Ti3Co2Cu (P-3m1)

The starting structure is that of TiCo (Pm-3m), with 1/3 of the Co replaced by Cu in one ordered arrangement.

VASP relaxed the cell in r2SCAN, with PBE PAW potentials (Ti_sv, Co, Cu), a 500 eV cutoff, Gaussian smearing of 0.1 eV. That geometry also served for WC (GPAW). A copy was also relaxed with PBEsol (VASP) and the machine-learned potential MACE-MPA-0.

Computing times, on virtual CPUs of a shared Intel Xeon server
Method | k-points | One run
r2SCAN (VASP) | 11×11×8 | not given
r2SCAN (GPAW) | 11×11×8 | 7.5 min on 8 CPUs
PBEsol (VASP) | 11×11×8 | not given
WC (GPAW) | 11×11×8 | 5.8 min on 4 CPUs
SCAN+rVV10 (VASP) | 11×11×8 | not given
LAK (VASP) | 11×11×8 | not given
MACE-MPA-0 | n/a | under 1 s on 1 CPU
One run is the wall time to compute the 6-atom cell from scratch, at fixed geometry with those k-points, plus any analysis of its bands, orbitals and charges, which differs between methods.

r2SCAN tends to overstate a metal's moments. The density of states is a broadened average over interpolated bands, and can be 20% or more from the value at the Fermi level itself. Bulk Ti3Co2Cu was computed with parallel spins. At its relaxed geometry under PBEsol, one antiparallel start ends within 15 meV per magnetic atom, so the true order is left open. That test may not hold for r2SCAN, which finds much larger moments.

Property | Method and value
Formation energy (eV/atom) | r2SCAN gives −0.294, PBEsol gives −0.288, MACE-MPA-0 gives −0.272
Spin moment per atom (μB) | r2SCAN gives 0.15, PBEsol gives 0.13, WC gives 0.16
Volume per atom (Å³) | r2SCAN gives 13.75, PBEsol gives 13.06, MACE-MPA-0 gives 13.60
Bulk modulus (GPa) | MACE-MPA-0 gives 150
Density of states at E_F (states/eV per atom) | r2SCAN gives 0.59, PBEsol gives 1.09, WC gives 1.04

It has no band gap in r2SCAN.

At 0 K, MACE-MPA-0 finds a vibration that is very soft or unstable.

The crystal is trigonal (P-3m1). Its primitive cell in POSCAR format:
Ti3Co2Cu
1.0
4.2629 0 0
-2.1315 3.6918 0
0 0 5.2405
Ti Co Cu
3 2 1
Direct
0.3333 0.6667 0.1733
0.6667 0.3333 0.8267
0 0 0.5
0.6667 0.3333 0.3306
0.3333 0.6667 0.6694
0 0 0